Relaxed structures: Cd6SSe5

One point defect at a time was put into Cd6SSe5: Se vacancy (site 5 of 5); Cd vacancy (site 4 of 6). The perfect cell has 24 atoms. Its lattice was held, and the atoms relaxed.

A neutral Se vacancy (site 5 of 5) in Cd6SSe5 (Cm), 24-atom cell, relaxed in r2SCAN (VASP):
23
Lattice="-0.0012 4.3136 7.032 0.0012 4.3136 -7.032 -11.2069 -2.1568 0.0019" pbc="T T T"
S -8.738 2.268 -6.172
Cd -8.962 2.68 -3.568
Cd -4.926 4.374 -3.494
Cd -1.324 2.157 -3.427
Se -9.874 -0.001 -2.937
Se -6.37 2.231 -2.699
Se -2.352 4.483 -2.687
Cd -9.931 0.003 -0.263
Cd -2.462 0.026 -0.072
Cd -6.303 2.161 -0.019
Cd -2.461 4.299 -0.024
Cd -6.301 6.465 -0.003
Se -4.981 0.004 0.838
Se -1.14 2.155 0.839
S -8.733 2.038 0.858
Se -4.998 4.309 0.866
Se -1.238 6.483 0.892
Cd -9.825 4.305 0.954
Cd -9.037 1.535 3.463
Cd -0.586 2.187 3.53
Cd -5.097 4.276 3.548
Se -2.449 4.174 4.304
Se -6.47 2.091 4.353

A neutral Se vacancy (site 5 of 5) in Cd6SSe5 (Cm), 24-atom cell, relaxed in PBEsol (VASP) (doubtful: it relaxed to a cell whose proportions differ from the given one's by over 8%):
23
Lattice="-0.0011 4.2783 6.9787 0.0011 4.2783 -6.9787 -11.1111 -2.1392 0.0017" pbc="T T T"
S -8.664 2.252 -6.126
Cd -8.894 2.664 -3.55
Cd -4.886 4.34 -3.463
Cd -1.313 2.137 -3.388
Se -9.783 -0.004 -2.922
Se -6.322 2.213 -2.679
Se -2.328 4.455 -2.669
Cd -9.845 0.002 -0.265
Cd -2.44 0.025 -0.076
Cd -6.25 2.144 -0.021
Cd -2.436 4.265 -0.03
Cd -6.247 6.412 0
Se -4.937 0.006 0.836
Se -1.129 2.137 0.833
S -8.658 2.018 0.851
Se -4.952 4.274 0.86
Se -1.238 6.431 0.902
Cd -9.747 4.27 0.95
Cd -8.964 1.528 3.428
Cd -0.561 2.165 3.498
Cd -5.053 4.241 3.522
Se -6.423 2.075 4.323
Se -2.423 4.125 4.269

A neutral Se vacancy (site 5 of 5) in Cd6SSe5 (Cm), 24-atom cell, relaxed in LDA (CP2K):
23
Lattice="-0.001 4.2413 6.94 0.001 4.2413 -6.94 -11.012 -2.1206 0.0017" pbc="T T T"
S -8.588 2.241 -6.083
Cd -8.829 2.652 -3.517
Cd -1.298 2.115 -3.368
Cd -4.837 4.302 -3.444
Se -9.692 -0.006 -2.903
Se -6.27 2.196 -2.662
Se -2.3 4.417 -2.647
Cd -9.772 0.002 -0.278
Cd -2.416 0.028 -0.08
Cd -6.19 2.124 -0.024
Cd -2.41 4.223 -0.027
Cd -6.187 6.358 0
Se -4.889 0.006 0.838
S -8.583 1.993 0.855
Se -1.12 2.116 0.85
Cd -9.666 4.234 0.856
Se -4.905 4.236 0.859
Se -1.235 6.376 0.902
Cd -8.893 1.522 3.422
Cd -0.534 2.142 3.492
Cd -5.013 4.204 3.498
Se -2.399 4.082 4.246
Se -6.367 2.055 4.305

A neutral Cd vacancy (site 4 of 6) in Cd6SSe5 (Cm), 24-atom cell, spin-polarized, relaxed in r2SCAN (VASP):
23
Lattice="-0.0012 4.3136 7.032 0.0012 4.3136 -7.032 -11.2069 -2.1568 0.0019" pbc="T T T"
S -8.689 2.16 -6.191
Cd -8.717 2.16 -3.684
Cd -1.201 2.153 -3.519
Cd -5.02 4.345 -3.543
Se -9.907 0.005 -2.633
Se -6.254 2.156 -2.641
Se -9.913 4.313 -2.637
Se -2.499 4.304 -2.644
Cd -2.56 0.008 0.049
Cd -6.318 2.151 0.028
Cd -2.55 4.308 0.033
Cd -9.828 -0.043 0.057
Cd -9.831 4.364 0.053
Se -5.076 -0.044 0.844
Se -5.061 4.338 0.848
Se -1.205 6.472 0.849
S -8.741 2.161 0.88
Se -1.202 2.158 0.869
Cd -8.641 2.159 3.457
Cd -1.221 2.162 3.539
Cd -5.023 4.278 3.494
Se -2.503 4.325 4.398
Se -6.209 2.153 4.502

A neutral Cd vacancy (site 4 of 6) in Cd6SSe5 (Cm), 24-atom cell, spin-polarized, relaxed in PBEsol (VASP) (doubtful):
23
Lattice="-0.0011 4.2783 6.9787 0.0011 4.2783 -6.9787 -11.1111 -2.1392 0.0017" pbc="T T T"
S -8.579 2.142 -6.128
Cd -8.629 2.141 -3.638
Cd -4.993 4.335 -3.575
Cd -1.195 2.137 -3.497
Se -9.821 0 -2.596
Se -6.173 2.138 -2.61
Se -9.821 4.284 -2.602
Se -2.492 4.268 -2.625
Cd -2.57 4.268 0.046
Cd -9.74 -0.053 0.088
Cd -2.569 0.002 0.057
Cd -6.188 2.137 0.065
Cd -9.728 4.334 0.078
Se -5.076 -0.141 0.79
Se -5.074 4.415 0.79
Se -1.196 6.413 0.836
S -8.634 2.14 0.873
Se -1.21 2.137 0.863
Cd -8.541 2.145 3.43
Cd -4.994 4.22 3.403
Cd -1.212 2.144 3.516
Se -2.497 4.289 4.36
Se -6.141 2.139 4.508

A neutral Cd vacancy (site 4 of 6) in Cd6SSe5 (Cm), 24-atom cell, spin-polarized, relaxed in LDA (CP2K) (doubtful):
23
Lattice="-0.001 4.2413 6.94 0.001 4.2413 -6.94 -11.012 -2.1206 0.0017" pbc="T T T"
S -8.457 2.126 -6.104
Cd -8.542 2.122 -3.619
Cd -4.958 4.317 -3.563
Cd -1.19 2.119 -3.478
Se -9.734 0.001 -2.584
Se -6.108 2.121 -2.595
Se -9.731 4.246 -2.589
Se -2.476 4.235 -2.608
Cd -2.555 4.235 0.044
Cd -9.657 -0.056 0.078
Cd -2.561 -0.005 0.054
Cd -6.117 2.117 0.058
Cd -9.638 4.301 0.069
Se -5.052 -0.168 0.783
Se -5.044 4.4 0.784
Se -1.181 6.359 0.835
S -8.551 2.121 0.87
Se -1.204 2.115 0.858
Cd -8.452 2.126 3.414
Cd -4.959 4.168 3.379
Cd -1.201 2.127 3.492
Se -2.481 4.25 4.339
Se -6.09 2.121 4.531
